Relaxed structures: ScAlN2

Biaxial strain was applied to ScAlN2 in the (10-10) plane. Positive strain is tensile. Indices refer to the conventional cell of the ordered crystal (R-3m). On the cubic axes of the simpler crystal in which Al and Sc aren't told apart, (10-10) is of the type {211}. The atoms and the rest of the lattice relaxed, so that the only stress is the imposed one.

ScAlN2 (R-3m), -1% biaxial strain in the (10-10) plane, relaxed in PBEsol (Quantum ESPRESSO):
{"group": "C2/m", "cell": {"a": 5.28, "b": 3.002, "c": 5.162, "beta": 110.22}, "sites": [["Al", "2a", 0, 0, 0], ["N", "4i", 0.2423, 0.5, 0.2312], ["Sc", "2d", 0, 0.5, 0.5]]}

ScAlN2 (R-3m), -0.5% biaxial strain in the (10-10) plane, relaxed in PBEsol (Quantum ESPRESSO):
{"group": "C2/m", "cell": {"a": 5.265, "b": 3.017, "c": 5.18, "beta": 109.95}, "sites": [["Al", "2a", 0, 0, 0], ["N", "4i", 0.243, 0.5, 0.2313], ["Sc", "2d", 0, 0.5, 0.5]]}

ScAlN2 (R-3m), +0.5% biaxial strain in the (10-10) plane, relaxed in PBEsol (Quantum ESPRESSO):
{"group": "C2/m", "cell": {"a": 5.238, "b": 3.047, "c": 5.214, "beta": 109.41}, "sites": [["Al", "2a", 0, 0, 0], ["N", "4i", 0.2445, 0.5, 0.2314], ["Sc", "2d", 0, 0.5, 0.5]]}

ScAlN2 (R-3m), +1% biaxial strain in the (10-10) plane, relaxed in PBEsol (Quantum ESPRESSO):
{"group": "C2/m", "cell": {"a": 5.225, "b": 3.062, "c": 5.231, "beta": 109.13}, "sites": [["Al", "2a", 0, 0, 0], ["N", "4i", 0.2453, 0.5, 0.2315], ["Sc", "2d", 0, 0.5, 0.5]]}

ScAlN2 (R-3m), +1% biaxial strain in the (10-10) plane, other dimensions held, relaxed in PBEsol (Quantum ESPRESSO):
{"group": "C2/m", "cell": {"a": 5.251, "b": 3.062, "c": 5.243, "beta": 109.5}, "sites": [["Al", "2a", 0, 0, 0], ["N", "4i", 0.2446, 0.5, 0.2316], ["Sc", "2d", 0, 0.5, 0.5]]}
